Relaxed structures: Ti3Ta2Ru4Co

Films of Ti3Ta2Ru4Co with (110) faces were cut to different thicknesses. Each has the bulk's composition, and bare surfaces. The in-plane lattice was held at the bulk's, and all atoms relaxed.

Ti3Ta2Ru4Co (P4mm), relaxed in PBEsol:
{"group": "P4mm", "cell": {"a": 3.033, "c": 15.634}, "sites": [["Co", "1b", 0.5, 0.5, 0.5034], ["Ru", "1b", 0.5, 0.5, 0.1018], ["Ru", "1b", 0.5, 0.5, 0.3153], ["Ru", "1b", 0.5, 0.5, 0.6922], ["Ru", "1b", 0.5, 0.5, 0.8874], ["Ta", "1a", 0, 0, 0.2096], ["Ta", "1a", 0, 0, 0.9935], ["Ti", "1a", 0, 0, 0.4126], ["Ti", "1a", 0, 0, 0.5949], ["Ti", "1a", 0, 0, 0.7892]]}

The (110) surface of Ti3Ta2Ru4Co (P4mm), 4.3 Å film, relaxed in r2SCAN:
20
Lattice="15.6653 0 0 0 4.3217 0 0 0 15.1444" pbc="T T F"
Ta 0.039 2.161 6.458
Ti 3.21 2.161 6.515
Ti 6.279 2.161 6.532
Ti 9.33 2.161 6.52
Ta 12.477 2.161 6.462
Ru 1.558 0 6.616
Ru 4.729 0 6.635
Ru 10.945 0 6.622
Ru 14.088 0 6.619
Co 7.838 0 6.815
Co 7.838 2.161 8.33
Ru 1.558 2.161 8.528
Ru 4.729 2.161 8.51
Ru 10.945 2.161 8.523
Ru 14.088 2.161 8.525
Ti 3.21 0 8.63
Ti 6.279 0 8.612
Ti 9.33 0 8.625
Ta 0.039 0 8.686
Ta 12.477 0 8.683

The (110) surface of Ti3Ta2Ru4Co (P4mm), 4.3 Å film, relaxed in PBEsol:
20
Lattice="15.6331 0 0 0 4.2889 0 0 0 15.1444" pbc="T T F"
Ta 0.04 2.144 6.46
Ti 3.2 2.144 6.519
Ti 6.263 2.144 6.54
Ti 9.314 2.144 6.525
Ta 12.454 2.144 6.462
Ru 1.562 0 6.622
Ru 4.715 0 6.642
Ru 10.918 0 6.629
Ru 14.062 0 6.624
Co 7.82 0 6.827
Co 7.82 2.144 8.318
Ru 1.562 2.144 8.523
Ru 4.715 2.144 8.503
Ru 10.918 2.144 8.515
Ru 14.062 2.144 8.521
Ti 3.2 0 8.626
Ti 6.263 0 8.604
Ti 9.314 0 8.62
Ta 0.04 0 8.685
Ta 12.454 0 8.683

The (110) surface of Ti3Ta2Ru4Co (P4mm), 6.4 Å film, relaxed in r2SCAN:
30
Lattice="15.6653 0 0 0 4.3217 0 0 0 17.2889" pbc="T T F"
Ta 0.028 2.161 6.346
Ti 3.192 2.161 6.444
Ta 12.471 2.161 6.355
Ti 6.306 2.161 6.503
Ti 9.329 2.161 6.458
Ru 1.577 0 6.581
Ru 4.75 0 6.625
Ru 10.914 0 6.593
Ru 14.081 0 6.581
Co 7.836 0 6.771
Ta 0.047 0 8.644
Ti 3.231 0 8.644
Ti 6.324 0 8.644
Ti 9.284 0 8.644
Ta 12.457 0 8.644
Ru 1.575 2.161 8.644
Ru 4.77 2.161 8.644
Co 7.845 2.161 8.644
Ru 10.902 2.161 8.644
Ru 14.076 2.161 8.644
Co 7.836 0 10.517
Ru 1.577 0 10.708
Ru 4.75 0 10.664
Ru 10.914 0 10.696
Ru 14.081 0 10.708
Ti 3.192 2.161 10.845
Ti 6.306 2.161 10.786
Ti 9.329 2.161 10.831
Ta 0.028 2.161 10.943
Ta 12.471 2.161 10.933

The (110) surface of Ti3Ta2Ru4Co (P4mm), 6.4 Å film, relaxed in PBEsol:
30
Lattice="15.6331 0 0 0 4.2889 0 0 0 17.2889" pbc="T T F"
Ta 0.026 2.144 6.367
Ta 12.452 2.144 6.377
Ti 3.179 2.144 6.461
Ti 6.283 2.144 6.522
Ti 9.319 2.144 6.485
Ru 1.584 0 6.589
Ru 4.739 0 6.64
Ru 10.886 0 6.602
Ru 14.055 0 6.583
Co 7.816 0 6.78
Ta 0.052 0 8.644
Ti 3.227 0 8.644
Ti 6.317 0 8.644
Ti 9.255 0 8.644
Ta 12.429 0 8.644
Ru 1.595 2.144 8.644
Ru 4.764 2.144 8.644
Co 7.823 2.144 8.644
Ru 10.858 2.144 8.644
Ru 14.05 2.144 8.644
Co 7.816 0 10.509
Ru 4.739 0 10.649
Ru 1.584 0 10.7
Ru 10.886 0 10.687
Ru 14.055 0 10.706
Ti 3.179 2.144 10.828
Ti 6.283 2.144 10.767
Ti 9.319 2.144 10.804
Ta 0.026 2.144 10.922
Ta 12.452 2.144 10.912

The (110) surface of Ti3Ta2Ru4Co (P4mm), 8.6 Å film, relaxed in r2SCAN:
40
Lattice="15.6653 0 0 0 4.3217 0 0 0 19.4333" pbc="T T F"
Ta 0.035 2.161 6.297
Ta 12.471 2.161 6.298
Ti 3.173 2.161 6.375
Ti 9.355 2.161 6.441
Ru 14.076 0 6.549
Ti 6.294 2.161 6.505
Ru 1.58 0 6.562
Ru 4.762 0 6.636
Ru 10.903 0 6.582
Co 7.837 0 6.807
Ta 0.059 0 8.562
Ti 3.232 0 8.579
Ti 6.313 0 8.626
Ti 9.278 0 8.608
Ta 12.455 0 8.563
Ru 1.599 2.161 8.609
Ru 4.76 2.161 8.637
Co 7.835 2.161 8.646
Ru 10.891 2.161 8.616
Ru 14.08 2.161 8.601
Ru 1.599 0 10.825
Ru 4.76 0 10.797
Co 7.835 0 10.787
Ru 10.891 0 10.818
Ru 14.08 0 10.833
Ti 6.313 2.161 10.807
Ti 9.278 2.161 10.825
Ta 0.059 2.161 10.871
Ti 3.232 2.161 10.854
Ta 12.455 2.161 10.87
Co 7.837 2.161 12.627
Ru 4.762 2.161 12.797
Ti 6.294 0 12.928
Ru 1.58 2.161 12.871
Ru 10.903 2.161 12.852
Ru 14.076 2.161 12.884
Ti 9.355 0 12.992
Ta 0.035 0 13.136
Ti 3.173 0 13.059
Ta 12.471 0 13.136

The (110) surface of Ti3Ta2Ru4Co (P4mm), 8.6 Å film, relaxed in PBEsol:
40
Lattice="15.6331 0 0 0 4.2889 0 0 0 19.4333" pbc="T T F"
Ta 0.026 2.144 6.336
Ta 12.451 2.144 6.343
Ti 3.167 2.144 6.407
Ti 6.275 2.144 6.533
Ti 9.339 2.144 6.479
Ru 1.587 0 6.575
Ru 10.874 0 6.595
Ru 14.053 0 6.555
Ru 4.751 0 6.656
Co 7.814 0 6.822
Ta 0.062 0 8.579
Ti 3.226 0 8.592
Ti 6.304 0 8.641
Ti 9.252 0 8.623
Ta 12.429 0 8.58
Ru 1.621 2.144 8.615
Ru 4.75 2.144 8.646
Co 7.809 2.144 8.644
Ru 10.849 2.144 8.624
Ru 14.059 2.144 8.602
Ru 1.621 0 10.818
Ru 4.75 0 10.788
Co 7.809 0 10.789
Ru 10.849 0 10.809
Ru 14.059 0 10.831
Ti 3.226 2.144 10.841
Ti 6.304 2.144 10.792
Ti 9.252 2.144 10.811
Ta 0.062 2.144 10.854
Ta 12.429 2.144 10.853
Co 7.814 2.144 12.612
Ru 4.751 2.144 12.777
Ru 10.874 2.144 12.838
Ti 6.275 0 12.9
Ru 1.587 2.144 12.859
Ru 14.053 2.144 12.878
Ti 3.167 0 13.026
Ti 9.339 0 12.955
Ta 0.026 0 13.097
Ta 12.451 0 13.09
